Relaxed structures: IrRh

One point defect at a time was put into IrRh: Rh vacancy; Ir vacancy; C interstitial. The perfect cell has 32 atoms. Its lattice was held, and the atoms relaxed.

IrRh (R-3m), relaxed in r2SCAN:
{"group": "R-3m", "cell": {"a": 2.703, "c": 13.228}, "sites": [["Ir", "3b", 0, 0, 0.5], ["Rh", "3a", 0, 0, 0]]}

IrRh (R-3m), relaxed in PBEsol:
{"group": "R-3m", "cell": {"a": 2.692, "c": 13.168}, "sites": [["Ir", "3b", 0, 0, 0.5], ["Rh", "3a", 0, 0, 0]]}

IrRh (R-3m), relaxed in r2SCAN+D3(BJ)-ATM:
{"group": "R-3m", "cell": {"a": 2.699, "c": 13.206}, "sites": [["Ir", "3b", 0, 0, 0.5], ["Rh", "3a", 0, 0, 0]]}

A neutral Rh vacancy in IrRh (R-3m), 32-atom cell, relaxed in r2SCAN:
{"group": "R-3m", "cell": {"a": 10.813, "c": 13.228}, "sites": [["Ir", "3b", 0, 0, 0.5], ["Ir", "9d", 0, 0.5, 0.5], ["Ir", "18g", 0, 0.2502, 0.5], ["Ir", "18h", 0.0827, 0.1653, 0.1669], ["Rh", "9e", 0, 0.5, 0], ["Rh", "18f", 0, 0.2465, 0], ["Rh", "18h", 0.0836, 0.1672, 0.6663]]}

A neutral Rh vacancy in IrRh (R-3m), 32-atom cell, relaxed in PBEsol:
{"group": "R-3m", "cell": {"a": 10.766, "c": 13.168}, "sites": [["Ir", "3b", 0, 0, 0.5], ["Ir", "9d", 0, 0.5, 0.5], ["Ir", "18g", 0, 0.2502, 0.5], ["Ir", "18h", 0.0827, 0.1653, 0.1666], ["Rh", "9e", 0, 0.5, 0], ["Rh", "18f", 0, 0.247, 0], ["Rh", "18h", 0.0836, 0.1671, 0.6664]]}

A neutral Rh vacancy in IrRh (R-3m), 32-atom cell, relaxed in r2SCAN+D3(BJ)-ATM:
{"group": "R-3m", "cell": {"a": 10.794, "c": 13.206}, "sites": [["Ir", "3b", 0, 0, 0.5], ["Ir", "9d", 0, 0.5, 0.5], ["Ir", "18g", 0, 0.2502, 0.5], ["Ir", "18h", 0.0826, 0.1653, 0.1668], ["Rh", "9e", 0, 0.5, 0], ["Rh", "18f", 0, 0.2465, 0], ["Rh", "18h", 0.0836, 0.1672, 0.6663]]}

A neutral Ir vacancy in IrRh (R-3m), 32-atom cell, relaxed in r2SCAN:
{"group": "R-3m", "cell": {"a": 10.813, "c": 13.228}, "sites": [["Ir", "9d", 0, 0.5, 0.5], ["Ir", "18g", 0, 0.2498, 0.5], ["Ir", "18h", 0.0832, 0.1665, 0.1669], ["Rh", "3a", 0, 0, 0], ["Rh", "9e", 0, 0.5, 0], ["Rh", "18f", 0, 0.2501, 0], ["Rh", "18h", 0.0831, 0.1662, 0.6651]]}

A neutral Ir vacancy in IrRh (R-3m), 32-atom cell, relaxed in PBEsol:
{"group": "R-3m", "cell": {"a": 10.766, "c": 13.168}, "sites": [["Ir", "9d", 0, 0.5, 0.5], ["Ir", "18g", 0, 0.2495, 0.5], ["Ir", "18h", 0.0832, 0.1665, 0.1669], ["Rh", "3a", 0, 0, 0], ["Rh", "9e", 0, 0.5, 0], ["Rh", "18f", 0, 0.2501, 0], ["Rh", "18h", 0.0831, 0.1662, 0.6652]]}

A neutral Ir vacancy in IrRh (R-3m), 32-atom cell, relaxed in r2SCAN+D3(BJ)-ATM:
{"group": "R-3m", "cell": {"a": 10.794, "c": 13.206}, "sites": [["Ir", "9d", 0, 0.5, 0.5], ["Ir", "18g", 0, 0.2496, 0.5], ["Ir", "18h", 0.0832, 0.1665, 0.1669], ["Rh", "3a", 0, 0, 0], ["Rh", "9e", 0, 0.5, 0], ["Rh", "18f", 0, 0.2501, 0], ["Rh", "18h", 0.083, 0.1661, 0.665]]}

A neutral C interstitial in IrRh (R-3m), 32-atom cell, relaxed in r2SCAN:
{"group": "R3m", "cell": {"a": 10.813, "c": 13.228}, "sites": [["C", "3a", 0, 0, 0.7497], ["Ir", "3a", 0, 0, 0.0029], ["Ir", "9b", 0.0036, 0.5018, 0.9992], ["Ir", "9b", 0.0875, 0.1751, 0.662], ["Ir", "9b", 0.1668, 0.0834, 0.3331], ["Ir", "18c", 0.001, 0.2505, 0.001], ["Rh", "3a", 0, 0, 0.4965], ["Rh", "9b", 0.083, 0.1661, 0.1669], ["Rh", "9b", 0.1685, 0.337, 0.8347], ["Rh", "9b", 0.1749, 0.0874, 0.8372], ["Rh", "18c", 0.0843, 0.4156, 0.1659]]}

A neutral C interstitial in IrRh (R-3m), 32-atom cell, relaxed in PBEsol:
{"group": "R3m", "cell": {"a": 10.766, "c": 13.168}, "sites": [["C", "3a", 0, 0, 0.7502], ["Ir", "3a", 0, 0, 0.0029], ["Ir", "9b", 0.0035, 0.5017, 0.9992], ["Ir", "9b", 0.0876, 0.1751, 0.662], ["Ir", "9b", 0.1667, 0.0834, 0.3332], ["Ir", "18c", 0.0011, 0.2505, 0.0009], ["Rh", "3a", 0, 0, 0.4968], ["Rh", "9b", 0.0831, 0.1661, 0.1669], ["Rh", "9b", 0.1685, 0.3369, 0.8346], ["Rh", "9b", 0.1749, 0.0874, 0.8372], ["Rh", "18c", 0.0843, 0.4156, 0.1659]]}

A neutral C interstitial in IrRh (R-3m), 32-atom cell, relaxed in r2SCAN+D3(BJ)-ATM:
{"group": "R3m", "cell": {"a": 10.794, "c": 13.206}, "sites": [["C", "3a", 0, 0, 0.7499], ["Ir", "3a", 0, 0, 0.0027], ["Ir", "9b", 0.0036, 0.5018, 0.9993], ["Ir", "9b", 0.0875, 0.1751, 0.662], ["Ir", "9b", 0.1667, 0.0834, 0.3332], ["Ir", "18c", 0.001, 0.2505, 0.0009], ["Rh", "3a", 0, 0, 0.4966], ["Rh", "9b", 0.083, 0.166, 0.1669], ["Rh", "9b", 0.1685, 0.337, 0.8347], ["Rh", "9b", 0.1751, 0.0875, 0.8372], ["Rh", "18c", 0.0844, 0.4156, 0.1659]]}
